Relaxed structures: Hf4Se

Films of Hf4Se with (100) faces were cut to different thicknesses. Each has the bulk's composition, and bare surfaces. The in-plane lattice was held at the bulk's, and all atoms relaxed.

Hf4Se (I-42d), relaxed in PBEsol:
{"group": "I-42d", "cell": {"a": 8.239, "c": 6.077}, "sites": [["Hf", "16e", 0.0666, 0.695, 0.8807], ["Se", "4a", 0, 0, 0]]}

The (100) surface of Hf4Se (I-42d), 4.1 Å film, relaxed in r2SCAN:
10
Lattice="6.1305 0 0 0 8.3097 0 0 0 16.2139" pbc="T T F"
Hf 5.703 0.371 6.649
Hf 5.026 3.784 6.649
Hf 0.665 5.784 7.812
Hf 3.932 6.681 7.812
Se 1.852 0 8.107
Se 2.746 4.155 8.107
Hf 3.932 1.629 8.402
Hf 0.665 2.526 8.402
Hf 5.026 4.525 9.565
Hf 5.703 7.939 9.565

The (100) surface of Hf4Se (I-42d), 4.1 Å film, relaxed in PBEsol:
10
Lattice="6.0768 0 0 0 8.2387 0 0 0 16.2139" pbc="T T F"
Hf 5.643 0.37 6.673
Hf 4.991 3.749 6.673
Hf 0.671 5.761 7.786
Hf 3.887 6.597 7.786
Se 1.852 0 8.107
Se 2.706 4.119 8.107
Hf 3.887 1.642 8.428
Hf 0.671 2.478 8.428
Hf 4.991 4.49 9.541
Hf 5.643 7.868 9.541

The (100) surface of Hf4Se (I-42d), 8.2 Å film, relaxed in r2SCAN:
20
Lattice="6.1305 0 0 0 8.3097 0 0 0 20.3331" pbc="T T F"
Hf 5.364 4.159 7.101
Hf 5.364 8.306 7.101
Se 2.299 0 7.233
Se 2.299 4.155 7.233
Hf 0.756 2.077 8.575
Hf 3.842 2.077 8.575
Hf 0.757 6.232 8.579
Hf 3.841 6.232 8.579
Hf 5.364 0.002 10.09
Hf 5.364 4.153 10.09
Hf 2.299 0.002 10.243
Hf 2.299 4.153 10.243
Hf 0.777 2.077 11.758
Hf 3.821 2.077 11.758
Hf 0.776 6.232 11.754
Hf 3.822 6.232 11.754
Se 5.364 0 13.1
Se 5.364 4.155 13.1
Hf 2.299 4.159 13.232
Hf 2.299 8.306 13.232

The (100) surface of Hf4Se (I-42d), 8.2 Å film, relaxed in PBEsol:
20
Lattice="6.0768 0 0 0 8.2387 0 0 0 20.3331" pbc="T T F"
Hf 5.317 4.121 7.144
Hf 5.317 8.237 7.144
Se 2.279 -0.001 7.232
Se 2.279 4.12 7.232
Hf 0.762 2.06 8.575
Hf 3.795 2.06 8.575
Hf 0.763 6.179 8.578
Hf 3.795 6.179 8.578
Hf 5.317 0.001 10.127
Hf 5.317 4.118 10.127
Hf 2.279 0.001 10.206
Hf 2.279 4.118 10.206
Hf 0.757 2.06 11.758
Hf 3.801 2.06 11.758
Hf 0.757 6.179 11.756
Hf 3.801 6.179 11.756
Se 5.317 -0.001 13.102
Se 5.317 4.12 13.102
Hf 2.279 4.121 13.189
Hf 2.279 8.237 13.189

The (100) surface of Hf4Se (I-42d), 12.4 Å film, relaxed in r2SCAN:
30
Lattice="6.1305 0 0 0 8.3097 0 0 0 24.4524" pbc="T T F"
Hf 5.132 0.509 6.682
Hf 5.596 3.646 6.682
Hf 3.935 5.741 7.79
Hf 0.663 6.724 7.79
Se 2.833 0.029 7.923
Se 1.764 4.126 7.923
Hf 0.698 1.681 8.678
Hf 3.9 2.474 8.678
Hf 5.747 4.667 9.745
Hf 4.982 7.797 9.745
Hf 2.614 4.691 10.591
Hf 1.984 7.773 10.591
Hf 3.771 1.63 11.713
Hf 0.827 2.524 11.713
Se 5.971 0 12.226
Se 4.757 4.155 12.226
Hf 0.827 5.785 12.739
Hf 3.771 6.679 12.739
Hf 1.984 0.537 13.862
Hf 2.614 3.618 13.862
Hf 4.982 0.512 14.708
Hf 5.747 3.643 14.708
Hf 3.9 5.836 15.775
Hf 0.698 6.629 15.775
Se 1.764 4.184 16.53
Se 2.833 8.28 16.53
Hf 0.663 1.586 16.662
Hf 3.935 2.569 16.662
Hf 5.596 4.664 17.77
Hf 5.132 7.8 17.77

The (100) surface of Hf4Se (I-42d), 12.4 Å film, relaxed in PBEsol:
30
Lattice="6.0768 0 0 0 8.2387 0 0 0 24.4524" pbc="T T F"
Hf 5.106 0.517 6.753
Hf 5.529 3.603 6.753
Hf 3.886 5.707 7.83
Hf 0.672 6.651 7.83
Se 2.801 0.045 7.959
Se 1.756 4.074 7.959
Hf 0.7 1.688 8.75
Hf 3.858 2.432 8.75
Hf 5.696 4.637 9.775
Hf 4.938 7.721 9.775
Hf 2.594 4.658 10.588
Hf 1.964 7.7 10.588
Hf 3.747 1.614 11.728
Hf 0.81 2.506 11.728
Se 5.935 0 12.226
Se 4.699 4.119 12.226
Hf 0.81 5.733 12.725
Hf 3.747 6.625 12.725
Hf 1.964 0.539 13.864
Hf 2.594 3.58 13.864
Hf 4.938 0.518 14.678
Hf 5.696 3.602 14.678
Hf 3.858 5.807 15.702
Hf 0.7 6.551 15.702
Se 1.756 4.164 16.493
Se 2.801 8.194 16.493
Hf 0.672 1.587 16.622
Hf 3.886 2.532 16.622
Hf 5.529 4.636 17.699
Hf 5.106 7.722 17.699

The (100) surface of Hf4Se (I-42d), 16.5 Å film, relaxed in r2SCAN:
40
Lattice="6.1305 0 0 0 8.3097 0 0 0 28.5717" pbc="T T F"
Hf 5.131 0.504 6.649
Hf 5.597 3.651 6.649
Hf 3.929 5.742 7.761
Hf 0.669 6.723 7.761
Se 2.839 0.026 7.892
Se 1.758 4.128 7.892
Hf 0.697 1.678 8.639
Hf 3.9 2.476 8.639
Hf 5.726 4.671 9.72
Hf 5.002 7.793 9.72
Hf 2.577 4.694 10.564
Hf 2.021 7.77 10.564
Hf 3.8 1.652 11.644
Hf 0.798 2.503 11.644
Se 6.041 0.003 12.209
Se 4.687 4.152 12.209
Hf 0.769 5.758 12.713
Hf 3.829 6.706 12.713
Hf 2.238 0.54 13.819
Hf 2.36 3.615 13.819
Hf 5.425 0.54 14.752
Hf 5.304 3.615 14.752
Hf 0.763 5.758 15.859
Hf 3.834 6.706 15.859
Se 1.622 0.003 16.363
Se 2.976 4.152 16.363
Hf 3.863 1.652 16.928
Hf 0.735 2.503 16.928
Hf 5.086 4.694 18.008
Hf 5.642 7.77 18.008
Hf 1.937 4.671 18.852
Hf 2.661 7.793 18.852
Hf 0.835 1.678 19.933
Hf 3.763 2.476 19.933
Se 4.824 0.026 20.68
Se 5.905 4.128 20.68
Hf 3.734 5.742 20.811
Hf 0.864 6.723 20.811
Hf 2.532 0.504 21.923
Hf 2.066 3.651 21.923

The (100) surface of Hf4Se (I-42d), 16.5 Å film, relaxed in PBEsol:
40
Lattice="6.0768 0 0 0 8.2387 0 0 0 28.5717" pbc="T T F"
Hf 5.107 0.51 6.736
Hf 5.528 3.609 6.736
Hf 3.882 5.707 7.817
Hf 0.675 6.651 7.817
Se 2.806 0.041 7.944
Se 1.751 4.079 7.944
Hf 0.699 1.685 8.724
Hf 3.858 2.434 8.724
Hf 5.676 4.642 9.766
Hf 4.958 7.716 9.766
Hf 2.557 4.663 10.582
Hf 2.001 7.695 10.582
Hf 3.775 1.631 11.671
Hf 0.783 2.489 11.671
Se 5.995 0.006 12.224
Se 4.639 4.113 12.224
Hf 0.757 5.715 12.73
Hf 3.8 6.643 12.73
Hf 2.213 0.537 13.823
Hf 2.345 3.583 13.823
Hf 5.383 0.537 14.748
Hf 5.251 3.583 14.748
Hf 0.762 5.715 15.842
Hf 3.796 6.643 15.842
Se 1.601 0.006 16.348
Se 2.957 4.113 16.348
Hf 3.821 1.631 16.901
Hf 0.736 2.489 16.901
Hf 5.039 4.663 17.989
Hf 5.595 7.695 17.989
Hf 1.92 4.642 18.805
Hf 2.638 7.716 18.805
Hf 0.82 1.685 19.848
Hf 3.738 2.434 19.848
Se 4.79 0.041 20.628
Se 5.845 4.079 20.628
Hf 3.714 5.707 20.754
Hf 0.844 6.651 20.754
Hf 2.489 0.51 21.836
Hf 2.068 3.609 21.836
